Relaxed structures: BiAlO3

In BiAlO3, a fraction x of the Al atoms was replaced by Sc. Every composition used one cell of 10 atoms with 2 of these sites, and the atoms and the lattice relaxed.

Bi2ScAlO6 (R3), relaxed in PBEsol (VASP):
{"group": "R3", "cell": {"a": 5.543, "c": 13.805}, "sites": [["Al", "3a", 0, 0, 0.7158], ["Bi", "3a", 0, 0, 0.4952], ["Bi", "3a", 0, 0, 0.9968], ["O", "9b", 0.1018, 0.7671, 0.7842], ["O", "9b", 0.1141, 0.3633, 0.291], ["Sc", "3a", 0, 0, 0.2204]]}
